Relaxed structures: TaAu2Cu

In TaAu2Cu, every Ta atom was replaced by Ti, Mo or Hf. Each began in the structure of TaAu2Cu, and the atoms and the lattice relaxed within its symmetry.

TaAu2Cu (P4/mmm), relaxed in AM05 (VASP):
{"group": "P4/mmm", "cell": {"a": 2.915, "c": 7.306}, "sites": [["Au", "2h", 0.5, 0.5, 0.268], ["Cu", "1b", 0, 0, 0.5], ["Ta", "1a", 0, 0, 0]]}

TaAu2Cu (P4/mmm), relaxed in HSE06 (our DFT code):
{"group": "P4/mmm", "cell": {"a": 2.952, "c": 7.362}, "sites": [["Au", "2h", 0.5, 0.5, 0.2672], ["Cu", "1b", 0, 0, 0.5], ["Ta", "1a", 0, 0, 0]]}

TiAu2Cu (P4/mmm), spin-polarized, relaxed in AM05 (VASP):
{"group": "P4/mmm", "cell": {"a": 2.938, "c": 7.04}, "sites": [["Au", "2h", 0.5, 0.5, 0.2639], ["Cu", "1b", 0, 0, 0.5], ["Ti", "1a", 0, 0, 0]]}

TiAu2Cu (P4/mmm), spin-polarized, relaxed in mBEEF (VASP):
{"group": "P4/mmm", "cell": {"a": 3.003, "c": 6.813}, "sites": [["Au", "2h", 0.5, 0.5, 0.2665], ["Cu", "1b", 0, 0, 0.5], ["Ti", "1a", 0, 0, 0]]}

TiAu2Cu (P4/mmm), spin-polarized, relaxed in HSE06 (our DFT code):
{"group": "P4/mmm", "cell": {"a": 2.965, "c": 7.224}, "sites": [["Au", "2h", 0.5, 0.5, 0.262], ["Cu", "1b", 0, 0, 0.5], ["Ti", "1a", 0, 0, 0]]}

MoAu2Cu (P4/mmm), unstable to distortion according to a learned potential, relaxed in PBEsol (our DFT code):
{"group": "P4/mmm", "cell": {"a": 2.776, "c": 7.8}, "sites": [["Au", "2h", 0.5, 0.5, 0.2626], ["Cu", "1b", 0, 0, 0.5], ["Mo", "1a", 0, 0, 0]]}

MoAu2Cu (P4/mmm), unstable to distortion according to a learned potential, relaxed in AM05 (VASP):
{"group": "P4/mmm", "cell": {"a": 2.769, "c": 7.799}, "sites": [["Au", "2h", 0.5, 0.5, 0.262], ["Cu", "1b", 0, 0, 0.5], ["Mo", "1a", 0, 0, 0]]}

MoAu2Cu (P4/mmm), unstable to distortion according to a learned potential, relaxed in mBEEF (VASP):
{"group": "P4/mmm", "cell": {"a": 2.759, "c": 7.85}, "sites": [["Au", "2h", 0.5, 0.5, 0.2621], ["Cu", "1b", 0, 0, 0.5], ["Mo", "1a", 0, 0, 0]]}

MoAu2Cu (P4/mmm), unstable to distortion according to a learned potential, relaxed in HSE06 (our DFT code):
{"group": "P4/mmm", "cell": {"a": 2.756, "c": 8.084}, "sites": [["Au", "2h", 0.5, 0.5, 0.2607], ["Cu", "1b", 0, 0, 0.5], ["Mo", "1a", 0, 0, 0]]}

HfAu2Cu (P4/mmm), relaxed in PBEsol (our DFT code):
{"group": "P4/mmm", "cell": {"a": 3.156, "c": 6.605}, "sites": [["Au", "2h", 0.5, 0.5, 0.2769], ["Cu", "1b", 0, 0, 0.5], ["Hf", "1a", 0, 0, 0]]}

HfAu2Cu (P4/mmm), relaxed in AM05 (VASP):
{"group": "P4/mmm", "cell": {"a": 3.146, "c": 6.601}, "sites": [["Au", "2h", 0.5, 0.5, 0.2761], ["Cu", "1b", 0, 0, 0.5], ["Hf", "1a", 0, 0, 0]]}

HfAu2Cu (P4/mmm), relaxed in mBEEF (VASP):
{"group": "P4/mmm", "cell": {"a": 3.213, "c": 6.332}, "sites": [["Au", "2h", 0.5, 0.5, 0.2736], ["Cu", "1b", 0, 0, 0.5], ["Hf", "1a", 0, 0, 0]]}

HfAu2Cu (P4/mmm), relaxed in HSE06 (our DFT code):
{"group": "P4/mmm", "cell": {"a": 3.251, "c": 6.463}, "sites": [["Au", "2h", 0.5, 0.5, 0.2731], ["Cu", "1b", 0, 0, 0.5], ["Hf", "1a", 0, 0, 0]]}

HfAu2Cu (P4/mmm), held on the lattice of TaAu2Cu, relaxed in r2SCAN (our DFT code):
{"group": "P4/mmm", "cell": {"a": 2.935, "c": 7.383}, "sites": [["Au", "2h", 0.5, 0.5, 0.2753], ["Cu", "1b", 0, 0, 0.5], ["Hf", "1a", 0, 0, 0]]}

HfAu2Cu (P4/mmm), held on the lattice of TaAu2Cu, relaxed in PBEsol (our DFT code):
{"group": "P4/mmm", "cell": {"a": 2.921, "c": 7.308}, "sites": [["Au", "2h", 0.5, 0.5, 0.2755], ["Cu", "1b", 0, 0, 0.5], ["Hf", "1a", 0, 0, 0]]}

HfAu2Cu (P4/mmm), held on the lattice of TaAu2Cu, relaxed in AM05 (VASP):
{"group": "P4/mmm", "cell": {"a": 2.915, "c": 7.307}, "sites": [["Au", "2h", 0.5, 0.5, 0.2745], ["Cu", "1b", 0, 0, 0.5], ["Hf", "1a", 0, 0, 0]]}

HfAu2Cu (P4/mmm), held on the lattice of TaAu2Cu, relaxed in mBEEF (VASP):
{"group": "P4/mmm", "cell": {"a": 2.905, "c": 7.315}, "sites": [["Au", "2h", 0.5, 0.5, 0.2741], ["Cu", "1b", 0, 0, 0.5], ["Hf", "1a", 0, 0, 0]]}

HfAu2Cu (P4/mmm), held on the lattice of TaAu2Cu, relaxed in HSE06 (our DFT code):
{"group": "P4/mmm", "cell": {"a": 2.953, "c": 7.36}, "sites": [["Au", "2h", 0.5, 0.5, 0.2742], ["Cu", "1b", 0, 0, 0.5], ["Hf", "1a", 0, 0, 0]]}
